Relaxed structures: SnSi4C

In SnSi4C, a fraction x of the C atoms was replaced by Ge. Every composition used one cell of 12 atoms with 2 of these sites, and the atoms and the lattice relaxed.

SnSi4C (Cm), relaxed in r2SCAN:
{"group": "Cm", "cell": {"a": 6.494, "b": 3.75, "c": 9.248, "beta": 90.01}, "sites": [["C", "2a", 0.3333, 0, 0.1888], ["Si", "2a", 0, 0, 0.7404], ["Si", "2a", 0.1667, 0.5, 0.8292], ["Si", "2a", 0.3333, 0, 0.3939], ["Si", "2a", 0.5, 0.5, 0.4862], ["Sn", "2a", 0.1667, 0.5, 0.1115]]}

SnSi4C (Cm), relaxed in PBEsol:
{"group": "Cm", "cell": {"a": 6.474, "b": 3.739, "c": 9.233, "beta": 90.01}, "sites": [["C", "2a", 0.3333, 0, 0.1881], ["Si", "2a", 0, 0, 0.7404], ["Si", "2a", 0.1667, 0.5, 0.83], ["Si", "2a", 0.3333, 0, 0.3935], ["Si", "2a", 0.5, 0.5, 0.4862], ["Sn", "2a", 0.1667, 0.5, 0.1118]]}

SnSi4C (Cm), relaxed in B3LYP:
{"group": "Cm", "cell": {"a": 6.553, "b": 3.781, "c": 9.309, "beta": 90.01}, "sites": [["C", "2a", 0.1667, 0.5, 0.1901], ["Si", "2a", 0, 0, 0.7402], ["Si", "2a", 0.1666, 0.5, 0.3947], ["Si", "2a", 0.3333, 0, 0.8282], ["Si", "2a", 0.4999, 0.5, 0.4856], ["Sn", "2a", 0.3334, 0, 0.1112]]}

SnSi4C (Cm), relaxed in HSE06:
{"group": "Cm", "cell": {"a": 6.478, "b": 3.741, "c": 9.232, "beta": 90.01}, "sites": [["C", "2a", 0.3333, 0, 0.1882], ["Si", "2a", 0, 0, 0.7404], ["Si", "2a", 0.1667, 0.5, 0.8299], ["Si", "2a", 0.3333, 0, 0.3934], ["Si", "2a", 0.5, 0.5, 0.486], ["Sn", "2a", 0.1667, 0.5, 0.112]]}

Sn2Si8GeC (Cm), relaxed in r2SCAN:
{"group": "Cm", "cell": {"a": 20.148, "b": 3.873, "c": 6.738, "beta": 109.52}, "sites": [["C", "2a", 0.0939, 0, 0.4269], ["Ge", "2a", 0.0933, 0.5, 0.9272], ["Si", "2a", 0.1951, 0, 0.5302], ["Si", "2a", 0.2157, 0.5, 0.0458], ["Si", "2a", 0.2459, 0.5, 0.737], ["Si", "2a", 0.246, 0, 0.2548], ["Si", "2a", 0.3685, 0, 0.3747], ["Si", "2a", 0.3726, 0.5, 0.869], ["Si", "2a", 0.4105, 0, 0.0851], ["Si", "2a", 0.4116, 0.5, 0.5732], ["Sn", "2a", 0.0466, 0, 0.6794], ["Sn", "2a", 0.0506, 0.5, 0.2467]]}

Sn2Si8GeC (Cm), relaxed in PBEsol:
{"group": "Cm", "cell": {"a": 20.099, "b": 3.857, "c": 6.727, "beta": 109.55}, "sites": [["C", "2a", 0.0934, 0, 0.7607], ["Ge", "2a", 0.0938, 0.5, 0.2586], ["Si", "2a", 0.1946, 0, 0.8598], ["Si", "2a", 0.2167, 0.5, 0.3877], ["Si", "2a", 0.2458, 0, 0.236], ["Si", "2a", 0.2459, 0.5, 0.7567], ["Si", "2a", 0.3683, 0, 0.3614], ["Si", "2a", 0.3727, 0.5, 0.8764], ["Si", "2a", 0.4103, 0, 0.735], ["Si", "2a", 0.4118, 0.5, 0.2497], ["Sn", "2a", 0.0465, 0, 0.4149], ["Sn", "2a", 0.0504, 0.5, 0.853]]}

Sn2Si8GeC (Cm), relaxed in B3LYP:
{"group": "Cm", "cell": {"a": 20.329, "b": 3.911, "c": 6.802, "beta": 109.5}, "sites": [["C", "2a", 0.0944, 0, 0.4282], ["Ge", "2a", 0.0932, 0.5, 0.926], ["Si", "2a", 0.1954, 0, 0.5307], ["Si", "2a", 0.2155, 0.5, 0.0466], ["Si", "2a", 0.2456, 0.5, 0.7383], ["Si", "2a", 0.2463, 0, 0.2541], ["Si", "2a", 0.3685, 0, 0.3745], ["Si", "2a", 0.3723, 0.5, 0.8685], ["Si", "2a", 0.4103, 0, 0.0845], ["Si", "2a", 0.4114, 0.5, 0.5726], ["Sn", "2a", 0.0467, 0, 0.6803], ["Sn", "2a", 0.0506, 0.5, 0.2456]]}

Sn2Si8GeC (Cm), relaxed in HSE06:
{"group": "Cm", "cell": {"a": 20.112, "b": 3.866, "c": 6.731, "beta": 109.54}, "sites": [["C", "2a", 0.0934, 0, 0.4261], ["Ge", "2a", 0.0933, 0.5, 0.9272], ["Si", "2a", 0.1947, 0, 0.5298], ["Si", "2a", 0.216, 0.5, 0.0461], ["Si", "2a", 0.2458, 0.5, 0.7366], ["Si", "2a", 0.246, 0, 0.2551], ["Si", "2a", 0.3685, 0, 0.3752], ["Si", "2a", 0.3726, 0.5, 0.8689], ["Si", "2a", 0.4105, 0, 0.0855], ["Si", "2a", 0.4118, 0.5, 0.5735], ["Sn", "2a", 0.0468, 0, 0.6789], ["Sn", "2a", 0.0506, 0.5, 0.2469]]}

SnSi4Ge (Cm), relaxed in r2SCAN:
{"group": "Cm", "cell": {"a": 6.92, "b": 3.997, "c": 9.866, "beta": 90.02}, "sites": [["Ge", "2a", 0.3333, 0, 0.1859], ["Si", "2a", 0, 0, 0.7412], ["Si", "2a", 0.1666, 0.5, 0.8152], ["Si", "2a", 0.3333, 0, 0.4276], ["Si", "2a", 0.5, 0.5, 0.5016], ["Sn", "2a", 0.1667, 0.5, 0.0784]]}

SnSi4Ge (Cm), relaxed in PBEsol:
{"group": "Cm", "cell": {"a": 6.897, "b": 3.981, "c": 9.852, "beta": 90.05}, "sites": [["Ge", "2a", 0.1662, 0.5, 0.813], ["Si", "2a", 0.0002, 0, 0.4982], ["Si", "2a", 0.1668, 0.5, 0.571], ["Si", "2a", 0.3333, 0, 0.1859], ["Si", "2a", 0.4999, 0.5, 0.2588], ["Sn", "2a", 0.3336, 0, 0.9232]]}

SnSi4Ge (Cm), relaxed in HSE06:
{"group": "Cm", "cell": {"a": 6.918, "b": 3.995, "c": 9.857, "beta": 90.01}, "sites": [["Ge", "2a", 0.3333, 0, 0.1856], ["Si", "2a", 0, 0, 0.7413], ["Si", "2a", 0.1667, 0.5, 0.8154], ["Si", "2a", 0.3333, 0, 0.4277], ["Si", "2a", 0.5, 0.5, 0.5017], ["Sn", "2a", 0.1667, 0.5, 0.0784]]}
